Relaxed structures: AuAgIn

One point defect at a time was put into AuAgIn: Ag vacancy; Au-on-Ag antisite; Ag-on-Au antisite. The perfect cell has 24 atoms. Its lattice was held, and the atoms relaxed.

A neutral Ag vacancy in AuAgIn (F-43m), 24-atom cell, relaxed in PBEsol (VASP):
{"group": "F-43m", "cell": {"a": 12.745}, "sites": [["Ag", "4b", 0, 0, 0.5], ["Ag", "24g", 0.0013, 0.25, 0.25], ["Au", "16e", 0.1229, 0.1229, 0.1229], ["Au", "16e", 0.1249, 0.1249, 0.6249], ["In", "4c", 0.25, 0.25, 0.25], ["In", "4d", 0.25, 0.25, 0.75], ["In", "24f", 0, 0, 0.2483]]}

A neutral Au-on-Ag antisite in AuAgIn (F-43m), 24-atom cell, relaxed in PBEsol (VASP):
{"group": "F-43m", "cell": {"a": 12.745}, "sites": [["Ag", "4b", 0, 0, 0.5], ["Ag", "24g", 0.0002, 0.25, 0.75], ["Au", "4a", 0, 0, 0], ["Au", "16e", 0.125, 0.125, 0.625], ["Au", "16e", 0.1254, 0.1254, 0.1254], ["In", "4c", 0.25, 0.25, 0.25], ["In", "4d", 0.25, 0.25, 0.75], ["In", "24f", 0, 0, 0.2499]]}

A neutral Ag-on-Au antisite in AuAgIn (F-43m), 24-atom cell, relaxed in PBEsol (VASP):
{"group": "F-43m", "cell": {"a": 12.745}, "sites": [["Ag", "4a", 0, 0, 0], ["Ag", "16e", 0.1239, 0.1239, 0.8761], ["Ag", "16e", 0.1252, 0.1252, 0.3748], ["Au", "4b", 0, 0, 0.5], ["Au", "24g", 0.0007, 0.25, 0.75], ["In", "16e", 0.1248, 0.1248, 0.6248], ["In", "16e", 0.1255, 0.1255, 0.1255]]}
